Relaxed structures: HfZrO4

Films of HfZrO4 with (010) faces were cut to different thicknesses. Each has the bulk's composition, and bare surfaces. Indices refer to the conventional cell of the ordered crystal (P21/m). On the tetragonal axes of the simpler crystal in which Zr and Hf aren't told apart, (010) is of the type {100}. The in-plane lattice was held at the bulk's, and all atoms relaxed.

The (010) surface of HfZrO4 (P21/m), 5.4 Å film, relaxed in PBEsol (GPAW):
18
Lattice="7.1422 0 0 -0.0005 5.1535 0 0 0 16.5703" pbc="T T F"
O 0.902 0.396 5.989
O 4.449 2.281 6.006
Zr 2.667 1.348 6.589
Hf 6.254 1.342 6.601
O 0.866 2.691 6.683
O 4.497 5.141 6.707
O 2.436 0.091 8.285
O 6.53 0.102 8.285
O 2.888 2.613 8.285
O 6.003 2.594 8.285
Hf 0.901 3.839 8.285
Zr 4.46 3.995 8.285
O 0.866 2.691 9.887
O 4.497 5.141 9.864
Zr 2.667 1.348 9.981
Hf 6.254 1.342 9.97
O 0.902 0.396 10.581
O 4.449 2.281 10.565
